Relaxed structures: BaPtN

In BaPtN, every Pt atom was replaced by Ru, Pd or Sn. Each began in the structure of BaPtN, and the atoms and the lattice relaxed within its symmetry.

BaRuN (P42/mmc), unstable to distortion according to a learned potential, relaxed in PBEsol:
{"group": "P4_2/mmc", "cell": {"a": 3.734, "c": 8.709}, "sites": [["Ba", "2e", 0, 0, 0.25], ["N", "2c", 0, 0.5, 0], ["Ru", "2b", 0.5, 0.5, 0]]}

BaSnN (P42/mmc), unstable to distortion according to a learned potential, relaxed in PBEsol:
{"group": "P4_2/mmc", "cell": {"a": 4.344, "c": 7.577}, "sites": [["Ba", "2e", 0, 0, 0.25], ["N", "2c", 0, 0.5, 0], ["Sn", "2b", 0.5, 0.5, 0]]}
